Crystal record: Ti2Co4Al3 (P-3m1)

The starting structure is a calculated one from the Alexandria database (agm005629380).

How was it computed?
Structure relaxed by r2SCAN in our DFT code. Also run on that structure: vdW-DF-cx+SOC (VASP). Relaxed separately: the hybrid HSE06 (our DFT code) and PBEsol (our DFT code).

Computing times, on virtual CPUs of a shared AMD EPYC server
Method | k-points | One run
r2SCAN (our DFT code) | 9×9×4 | 84 s on 1 CPU
PBEsol (our DFT code) | 9×9×4 | 54 s on 1 CPU
vdW-DF-cx+SOC (VASP) | 9×9×4 | not given
r2SCAN+rVV10 (our DFT code) | 9×9×4 | 63 s on 1 CPU
r2SCAN-L (VASP) | 9×9×4 | not given
HSE06 (our DFT code) | 9×9×4 | 84 s on 12 CPUs
HSEsol (our DFT code) | 9×9×4 | 46 s on 12 CPUs
PBEsol+DMFT (w2dynamics) | 12×12×6 | not given
One run is the wall time to compute the 9-atom cell from scratch, at fixed geometry with those k-points, plus any analysis of its bands, orbitals and charges, which differs between methods. DMFT's k-points and times are for primitive cells, which can have fewer atoms, and one run covers its bands and all the iterations of its loop.

r2SCAN tends to overstate a metal's moments. HSE06 tends to make a metal's bands too wide and its moments too large, so a GGA is often nearer to measurement. The density of states is a broadened average over interpolated bands, and can be 20% or more from the value at the Fermi level itself. The spins were started parallel, and another order may lie lower.

Where are the atoms?
The crystal is trigonal (P-3m1). Its primitive cell in POSCAR format:
Ti2Co4Al3
1.0
4.1553 0 0
-2.0776 3.5986 0
0 0 7.6946
Al Ti Co
3 2 4
Direct
0 0 0
0.3333 0.6667 0.5762
0.6667 0.3333 0.4238
0.3333 0.6667 0.2111
0.6667 0.3333 0.7889
0 0 0.3448
0 0 0.6552
0.3333 0.6667 0.8918
0.6667 0.3333 0.1082

What does the calculation predict?
Property | r2SCAN | HSE06 | PBEsol | vdW-DF-cx+SOC
Formation energy (eV/atom) | −0.522 | −0.596 | −0.536 | n/a
Spin moment per atom (μB) | 0.45 | 0.56 | 0.12 | 0.17
Volume per atom (Å³) | 12.78 | 13.13 | 12.32 | n/a
Bulk modulus (GPa) | 148 | n/a | 177 | n/a
Density of states at E_F (states/eV per atom) | 0.44 | 0.21 | 0.62 | 0.82
Shear modulus (GPa) | 87 | n/a | 53 | n/a
Debye temperature from elasticity (K) | 542 | n/a | 424 | n/a
Highest phonon at Γ (cm⁻¹) | n/a | n/a | 369 | n/a

It has no band gap in r2SCAN. It has none in HSE06 or HSEsol either. The force field EAM disagrees on the volume per atom, giving 14.05 Å³. Dynamical mean-field theory (PBEsol+DMFT in w2dynamics; U = 7.3 eV and J = 0.88 eV on Co d; U = 3.7 eV and J = 0.57 eV on Ti d) describes the paramagnet at 600 K. Such results depend on U and J. The paramagnet is a Fermi liquid. It has a mass enhancement of 1.7 and no large unscreened d moment.

What is known of its stability?
At 0 K, PBEsol finds no imaginary vibration at the zone centre.